Relaxed structures: WMoSeTe3

Sheets with different numbers of (001) layers were taken from layered WMoSeTe3, stacked as in the bulk. Indices refer to the conventional cell of the ordered crystal (Pmn21). Each sheet stands free in vacuum, and its atoms and in-plane lattice relaxed.

WMoSeTe3 (Pmn21), relaxed in rVV10:
{"group": "Pmn2_1", "cell": {"a": 3.534, "b": 6.123, "c": 14.045}, "sites": [["Mo", "2a", 0, 0.4076, 0.7525], ["Se", "2a", 0, 0.0802, 0.869], ["Te", "2a", 0, 0.0787, 0.6183], ["Te", "2a", 0, 0.4174, 0.1231], ["Te", "2a", 0, 0.4199, 0.3835], ["W", "2a", 0, 0.0798, 0.2536]]}

A sheet of WMoSeTe3 (Pmn21), 1 layer, relaxed in r2SCAN+rVV10:
6
Lattice="3.4748 0 0 0 6.0211 0 0 0 16.7252" pbc="T T F"
Te 1.737 0.482 6.537
Te 0 3.5 6.594
Mo 1.737 2.462 8.39
W 0 5.532 8.392
Se 1.737 0.479 9.98
Te 0 3.499 10.208

A sheet of WMoSeTe3 (Pmn21), 1 layer, relaxed in rVV10:
6
Lattice="3.5285 0 0 0 6.112 0 0 0 16.7252" pbc="T T F"
Te 1.764 0.49 6.504
Te 0 3.553 6.563
Mo 1.764 2.499 8.39
W 0 5.617 8.394
Se 1.764 0.487 10.011
Te 0 3.55 10.239

A sheet of WMoSeTe3 (Pmn21), 2 layers, relaxed in r2SCAN+rVV10:
12
Lattice="3.4753 0 0 0 6.0231 0 0 0 23.7508" pbc="T T F"
Te 1.738 0.489 6.538
Te 0 3.511 6.596
Mo 1.738 2.468 8.389
W 0 5.546 8.395
Se 1.738 0.488 9.989
Te 0 3.505 10.203
Te 1.738 2.508 13.619
Te 0 5.539 13.558
W 1.738 0.478 15.421
Mo 0 3.555 15.411
Se 0 5.533 17.007
Te 1.738 2.517 17.23

A sheet of WMoSeTe3 (Pmn21), 2 layers, relaxed in rVV10:
12
Lattice="3.531 0 0 0 6.1169 0 0 0 23.7508" pbc="T T F"
Te 1.766 0.492 6.498
Te 0 3.561 6.559
Mo 1.766 2.501 8.381
W 0 5.628 8.389
Se 1.766 0.492 10.013
Te 0 3.554 10.225
Te 0 5.631 13.532
Te 1.766 2.552 13.598
W 1.766 0.488 15.43
Mo 0 3.616 15.418
Se 0 5.624 17.045
Te 1.766 2.563 17.267
